Relaxed structures: CdZnSeTe

In CdZnSeTe, every Zn atom was replaced by Be, Sn or Hg. Each began in the structure of CdZnSeTe, and the atoms and the lattice relaxed within its symmetry.

CdZnSeTe (P3m1), relaxed in PBEsol (VASP):
{"group": "P3m1", "cell": {"a": 4.264, "c": 7.13}, "sites": [["Cd", "1c", "2/3", "1/3", 0.5228], ["Se", "1c", "2/3", "1/3", 0.8903], ["Te", "1b", "1/3", "2/3", 0.3526], ["Zn", "1b", "1/3", "2/3", 0.9844]]}

CdZnSeTe (P3m1), relaxed in LDA (GPAW):
{"group": "P3m1", "cell": {"a": 4.199, "c": 7.027}, "sites": [["Cd", "1c", "2/3", "1/3", 0.5226], ["Se", "1c", "2/3", "1/3", 0.89], ["Te", "1b", "1/3", "2/3", 0.3527], ["Zn", "1b", "1/3", "2/3", 0.9847]]}

CdZnSeTe (P3m1), relaxed in rSCAN (VASP):
{"group": "P3m1", "cell": {"a": 4.299, "c": 7.194}, "sites": [["Cd", "1c", "2/3", "1/3", 0.5223], ["Se", "1c", "2/3", "1/3", 0.8897], ["Te", "1b", "1/3", "2/3", 0.3525], ["Zn", "1b", "1/3", "2/3", 0.9856]]}

CdBeSeTe (P3m1), relaxed in PBEsol (VASP):
{"group": "P3m1", "cell": {"a": 4.063, "c": 6.988}, "sites": [["Be", "1b", "1/3", "2/3", 0.9867], ["Cd", "1c", "2/3", "1/3", 0.5303], ["Se", "1c", "2/3", "1/3", 0.9018], ["Te", "1b", "1/3", "2/3", 0.3313]]}

CdBeSeTe (P3m1), relaxed in LDA (GPAW):
{"group": "P3m1", "cell": {"a": 4.019, "c": 6.889}, "sites": [["Be", "1b", "1/3", "2/3", 0.9865], ["Cd", "1c", "2/3", "1/3", 0.5296], ["Se", "1c", "2/3", "1/3", 0.9011], ["Te", "1b", "1/3", "2/3", 0.3328]]}

CdSnSeTe (P3m1), relaxed in LDA (GPAW):
{"group": "P3m1", "cell": {"a": 4.816, "c": 6.252}, "sites": [["Cd", "1c", "2/3", "1/3", 0.498], ["Se", "1c", "2/3", "1/3", 0.9247], ["Sn", "1b", "1/3", "2/3", 0.9253], ["Te", "1b", "1/3", "2/3", 0.4019]]}

CdHgSeTe (P3m1), relaxed in PBEsol (VASP):
{"group": "P3m1", "cell": {"a": 4.466, "c": 7.305}, "sites": [["Cd", "1c", "2/3", "1/3", 0.5145], ["Hg", "1b", "1/3", "2/3", 0.9873], ["Se", "1c", "2/3", "1/3", 0.8756], ["Te", "1b", "1/3", "2/3", 0.3727]]}

CdHgSeTe (P3m1), relaxed in LDA (GPAW):
{"group": "P3m1", "cell": {"a": 4.403, "c": 7.203}, "sites": [["Cd", "1c", "2/3", "1/3", 0.5137], ["Hg", "1b", "1/3", "2/3", 0.9881], ["Se", "1c", "2/3", "1/3", 0.8745], ["Te", "1b", "1/3", "2/3", 0.3737]]}

CdHgSeTe (P3m1), relaxed in rSCAN (VASP):
{"group": "P3m1", "cell": {"a": 4.512, "c": 7.372}, "sites": [["Cd", "1c", "2/3", "1/3", 0.5143], ["Hg", "1b", "1/3", "2/3", 0.9877], ["Se", "1c", "2/3", "1/3", 0.8748], ["Te", "1b", "1/3", "2/3", 0.3731]]}

CdSnSeTe (P3m1), held on the lattice of CdZnSeTe, relaxed in PBEsol (VASP):
{"group": "P3m1", "cell": {"a": 4.264, "c": 7.132}, "sites": [["Cd", "1c", "2/3", "1/3", 0.5171], ["Se", "1c", "2/3", "1/3", 0.8658], ["Sn", "1b", "1/3", "2/3", 0.9842], ["Te", "1b", "1/3", "2/3", 0.383]]}

CdSnSeTe (P3m1), held on the lattice of CdZnSeTe, relaxed in LDA (GPAW):
{"group": "P3m1", "cell": {"a": 4.199, "c": 7.027}, "sites": [["Cd", "1c", "2/3", "1/3", 0.5161], ["Se", "1c", "2/3", "1/3", 0.8646], ["Sn", "1b", "1/3", "2/3", 0.9855], ["Te", "1b", "1/3", "2/3", 0.3838]]}
